Relaxed structures: Cu2InAlSe4

In Cu2InAlSe4, every In atom was replaced by Sc or Tl. Each began in the structure of Cu2InAlSe4, and the atoms and the lattice relaxed within its symmetry.

Cu2InAlSe4 (I-42m), relaxed in PBEsol (our DFT code):
{"group": "I-42m", "cell": {"a": 5.667, "c": 11.26}, "sites": [["Al", "2b", 0, 0, 0.5], ["Cu", "4d", 0, 0.5, 0.25], ["In", "2a", 0, 0, 0], ["Se", "8i", 0.2345, 0.2345, 0.6349]]}

Cu2InAlSe4 (I-42m), relaxed in LDA (VASP):
{"group": "I-42m", "cell": {"a": 5.618, "c": 11.172}, "sites": [["Al", "2b", 0, 0, 0.5], ["Cu", "4d", 0, 0.5, 0.25], ["In", "2a", 0, 0, 0], ["Se", "8i", 0.2349, 0.2349, 0.6354]]}

Cu2InAlSe4 (I-42m), relaxed in SCAN (VASP):
{"group": "I-42m", "cell": {"a": 5.678, "c": 11.323}, "sites": [["Al", "2b", 0, 0, 0.5], ["Cu", "4d", 0, 0.5, 0.25], ["In", "2a", 0, 0, 0], ["Se", "8i", 0.234, 0.234, 0.633]]}

Cu2InAlSe4 (I-42m), relaxed in PBE0 (our DFT code):
{"group": "I-42m", "cell": {"a": 5.697, "c": 11.466}, "sites": [["Al", "2b", 0, 0, 0.5], ["Cu", "4d", 0, 0.5, 0.25], ["In", "2a", 0, 0, 0], ["Se", "8i", 0.2347, 0.2347, 0.6303]]}

Cu2InAlSe4 (I-42m), relaxed in HSE06 (our DFT code):
{"group": "I-42m", "cell": {"a": 5.701, "c": 11.472}, "sites": [["Al", "2b", 0, 0, 0.5], ["Cu", "4d", 0, 0.5, 0.25], ["In", "2a", 0, 0, 0], ["Se", "8i", 0.2346, 0.2346, 0.6303]]}

Cu2ScAlSe4 (I-42m), relaxed in HSE06 (our DFT code):
{"group": "I-42m", "cell": {"a": 5.775, "c": 11.136}, "sites": [["Al", "2b", 0, 0, 0.5], ["Cu", "4d", 0, 0.5, 0.25], ["Sc", "2a", 0, 0, 0], ["Se", "8i", 0.236, 0.236, 0.6284]]}

Cu2TlAlSe4 (I-42m), relaxed in LDA (VASP):
{"group": "I-42m", "cell": {"a": 5.688, "c": 11.142}, "sites": [["Al", "2b", 0, 0, 0.5], ["Cu", "4d", 0, 0.5, 0.25], ["Se", "8i", 0.2282, 0.2282, 0.639], ["Tl", "2a", 0, 0, 0]]}

Cu2TlAlSe4 (I-42m), relaxed in SCAN (VASP):
{"group": "I-42m", "cell": {"a": 5.75, "c": 11.293}, "sites": [["Al", "2b", 0, 0, 0.5], ["Cu", "4d", 0, 0.5, 0.25], ["Se", "8i", 0.2269, 0.2269, 0.6368], ["Tl", "2a", 0, 0, 0]]}

Cu2TlAlSe4 (I-42m), relaxed in PBE0 (our DFT code):
{"group": "I-42m", "cell": {"a": 5.745, "c": 11.454}, "sites": [["Al", "2b", 0, 0, 0.5], ["Cu", "4d", 0, 0.5, 0.25], ["Se", "8i", 0.2299, 0.2299, 0.6328], ["Tl", "2a", 0, 0, 0]]}

Cu2TlAlSe4 (I-42m), relaxed in HSE06 (our DFT code):
{"group": "I-42m", "cell": {"a": 5.751, "c": 11.457}, "sites": [["Al", "2b", 0, 0, 0.5], ["Cu", "4d", 0, 0.5, 0.25], ["Se", "8i", 0.2297, 0.2297, 0.6329], ["Tl", "2a", 0, 0, 0]]}
